Trigonal LuAgSeTe from first principles

This crystal was built from LaAgSeTe (R3m; itself made from CaTe by substitution) by replacing La by Lu.

Method
Structure relaxed by PBE+D3(BJ) in the program VASP. Relaxed separately: the machine-learned potential PET-OMat-S+D3(BJ).

Computing times, on virtual CPUs of a shared server
Method | k-points | One run
PBE+D3(BJ) (VASP) | 8×8×8 | 54 s on 1 CPU
PET-OMat-S+D3(BJ) | n/a | under 1 s on 1 CPU
One run is the wall time to compute the 4-atom cell from scratch, at fixed geometry with those k-points, plus any analysis of its bands, orbitals and charges, which differs between methods.

Spin-orbit coupling is left out of the properties listed below, though the crystal holds Te.

Structure
data_LuAgSeTe
_symmetry_space_group_name_H-M 'R3m'
_symmetry_Int_Tables_number 160
_cell_length_a 4.164
_cell_length_b 4.164
_cell_length_c 19.799
_cell_angle_alpha 90
_cell_angle_beta 90
_cell_angle_gamma 120
loop_
_atom_site_label
_atom_site_fract_x
_atom_site_fract_y
_atom_site_fract_z
Se1 0 0 0.7475
Ag1 0 0 0.4948
Te1 0 0 0.2495
Lu1 0 0 0.0082

Lu has 3 Se at 2.80 and 3 Te at 3.02 Å; Ag has 3 Se at 2.89 and 3 Te at 2.97 Å.

Properties
Property | PBE+D3(BJ) | PET-OMat-S+D3(BJ)
Band gap (eV) | 1.00 | n/a
Formation energy (eV/atom) | −0.959 | −0.966
Volume per atom (Å³) | 24.78 | 24.77
Bulk modulus (GPa) | n/a | 59
Harmonic-mean electron mass (m_e) | 0.272 | n/a
Harmonic-mean hole mass (m_e) | 0.23 | n/a

In PBE+D3(BJ) the gap is indirect; the valence edge is mainly Te p and Ag d. Local-orbital RPBE in the program SIESTA disagrees on the harmonic-mean electron mass, giving 0.384 m_e.

Stability
At 0 K, PET-OMat-S+D3(BJ) finds it unstable, with imaginary vibration in a supercell of 16 atoms (down to 27i cm⁻¹).